Relaxed structures: UWC2

Films of UWC2 were cut with (001), (010) or (100) faces. Each has the bulk's composition, and bare surfaces. Indices refer to the conventional cell of the ordered crystal (Pnma). The in-plane lattice was held at the bulk's, and all atoms relaxed.

The (010) surface of UWC2 (Pnma), 8.0 Å film, relaxed in r2SCAN:
40
Lattice="11.0193 0 0 0 5.6282 0 0 0 19.3704" pbc="T T F"
U 1.463 0.324 6.505
U 4.047 3.138 6.505
C 8.39 0.983 6.597
C 5.351 1.393 6.578
C 8.139 3.797 6.597
C 0.159 4.207 6.578
W 9.747 2.49 6.701
W 6.782 5.304 6.701
C 2.768 1.84 7.909
C 2.741 4.654 7.909
C 10.95 1.41 8.046
U 7.055 2.38 8.002
C 5.579 4.225 8.046
U 9.474 5.194 8.002
W 4.354 0.431 8.111
W 1.155 3.245 8.111
U 1.57 0.439 9.685
C 8.353 0.921 9.685
C 5.428 1.416 9.685
W 9.874 2.386 9.685
U 3.939 3.253 9.685
C 8.176 3.735 9.685
C 0.082 4.231 9.685
W 6.655 5.2 9.685
W 4.354 0.431 11.259
C 10.95 1.41 11.324
W 1.155 3.245 11.259
C 5.579 4.225 11.324
U 7.055 2.38 11.368
U 9.474 5.194 11.368
C 2.768 1.84 11.462
C 2.741 4.654 11.462
W 9.747 2.49 12.669
W 6.782 5.304 12.669
C 8.39 0.983 12.773
C 5.351 1.393 12.793
C 8.139 3.797 12.773
C 0.159 4.207 12.793
U 1.463 0.324 12.865
U 4.047 3.138 12.865

The (010) surface of UWC2 (Pnma), 8.0 Å film, relaxed in PBEsol:
40
Lattice="10.9881 0 0 0 5.59 0 0 0 19.3704" pbc="T T F"
U 1.488 0.337 6.578
C 8.361 0.978 6.63
C 5.329 1.384 6.597
U 4.006 3.132 6.578
C 8.122 3.773 6.63
C 0.165 4.179 6.597
W 9.724 2.497 6.733
W 6.759 5.292 6.733
C 2.764 1.817 7.972
U 7.029 2.358 8.021
C 2.73 4.612 7.972
U 9.454 5.153 8.021
W 4.339 0.419 8.129
C 10.918 1.398 8.065
W 1.155 3.214 8.129
C 5.564 4.193 8.065
U 1.552 0.425 9.685
C 8.326 0.914 9.685
C 5.431 1.401 9.685
W 9.839 2.362 9.685
U 3.942 3.22 9.685
C 8.156 3.709 9.685
C 0.063 4.196 9.685
W 6.644 5.157 9.685
W 4.339 0.419 11.242
W 1.155 3.214 11.242
C 10.918 1.398 11.305
U 7.029 2.358 11.349
C 5.564 4.193 11.305
U 9.454 5.153 11.349
C 2.764 1.817 11.398
C 2.73 4.612 11.398
W 9.724 2.497 12.638
W 6.759 5.292 12.638
C 8.361 0.978 12.74
C 8.122 3.773 12.74
U 1.488 0.337 12.792
C 5.329 1.384 12.773
U 4.006 3.132 12.792
C 0.165 4.179 12.773

The (100) surface of UWC2 (Pnma), 11.2 Å film, relaxed in r2SCAN:
32
Lattice="3.2239 0 0 0 11.0193 0 0 0 23.3014" pbc="T T F"
W 2.418 1.325 6.641
U 0.806 4.009 6.6
C 0.806 0.21 7.23
C 0.806 8.271 7.255
C 2.418 5.552 7.414
C 2.418 2.798 7.943
U 2.418 9.484 8.22
W 0.806 6.604 8.307
U 0.806 1.578 9.362
W 2.418 4.381 9.355
C 0.806 8.293 9.763
C 2.418 10.953 10.235
C 0.806 5.429 10.25
C 2.418 2.797 10.768
U 2.418 7.092 11.135
W 0.806 9.895 11.142
W 2.418 1.124 12.159
U 0.806 3.928 12.166
C 0.806 8.222 12.534
C 0.806 0.066 13.066
C 2.418 5.591 13.051
C 2.418 2.726 13.539
W 0.806 6.638 13.946
U 2.418 9.441 13.94
W 2.418 4.415 14.994
U 0.806 1.536 15.082
C 0.806 8.221 15.359
C 0.806 5.467 15.887
C 2.418 2.749 16.047
C 2.418 10.81 16.071
U 2.418 7.01 16.702
W 0.806 9.694 16.66

The (100) surface of UWC2 (Pnma), 11.2 Å film, relaxed in PBEsol:
32
Lattice="3.1852 0 0 0 10.9881 0 0 0 23.3014" pbc="T T F"
W 2.389 1.317 6.648
U 0.796 3.98 6.658
C 0.796 0.212 7.281
C 0.796 8.265 7.284
C 2.389 5.531 7.441
C 2.389 2.775 7.972
W 0.796 6.591 8.339
U 2.389 9.469 8.276
U 0.796 1.568 9.377
W 2.389 4.363 9.376
C 0.796 8.273 9.769
C 2.389 10.926 10.248
C 0.796 5.426 10.259
C 2.389 2.786 10.769
U 2.389 7.064 11.14
W 0.796 9.858 11.154
W 2.389 1.13 12.147
U 0.796 3.924 12.162
C 0.796 8.202 12.533
C 2.389 5.562 13.042
C 0.796 0.062 13.053
C 2.389 2.715 13.533
W 0.796 6.625 13.926
U 2.389 9.42 13.925
U 0.796 1.519 15.025
W 2.389 4.397 14.962
C 0.796 8.213 15.329
C 0.796 5.457 15.86
C 2.389 2.723 16.018
C 2.389 10.776 16.02
U 2.389 7.009 16.643
W 0.796 9.671 16.654
